Crystal record: NbWSSe3 (P3m1)

The starting structure is that of WSe2 (P6_3/mmc), with 1/4 of the Se replaced by S and 1/2 of the W replaced by Nb in one ordered arrangement.

We optimised the atoms and lattice with plane-wave rev-vdW-DF2 in VASP, keeping the symmetry.

Computing times, on virtual CPUs of a shared server
Method | k-points | One run
rev-vdW-DF2 (VASP) | 12×12×3 | not given
r2SCAN (GPAW) | 12×12×3 | 2.4 min on 4 CPUs
One run is the wall time to compute the 6-atom cell from scratch, at fixed geometry with those k-points, plus any analysis of its bands, orbitals and charges, which differs between methods.

The density of states is a broadened average over interpolated bands, and can be 20% or more from the value at the Fermi level itself. The formation energy's elemental references include the S8 molecule.

Property | rev-vdW-DF2
Formation energy (eV/atom) | −0.796
Volume per atom (Å³) | 20.59
Density of states at E_F (states/eV per atom) | 0.50

It has no band gap in rev-vdW-DF2, and the states at the Fermi level are mainly Nb d. The tight-binding model GFN1-xTB disagrees on the volume per atom, giving 17.84 Å³.

The crystal is trigonal (P3m1). Its primitive cell in JSON:
{"lattice_angstrom": [[3.3453, 0.0, 0.0], [-1.6726, 2.8971, 0.0], [0.0, 0.0, 12.7444]], "species": ["S", "Se", "Se", "Se", "Nb", "W"], "fractional": [[0.3333, 0.6667, 0.621], [0.3333, 0.6667, 0.878], [0.6667, 0.3333, 0.3843], [0.6667, 0.3333, 0.1222], [0.6667, 0.3333, 0.7412], [0.3333, 0.6667, 0.2532]]}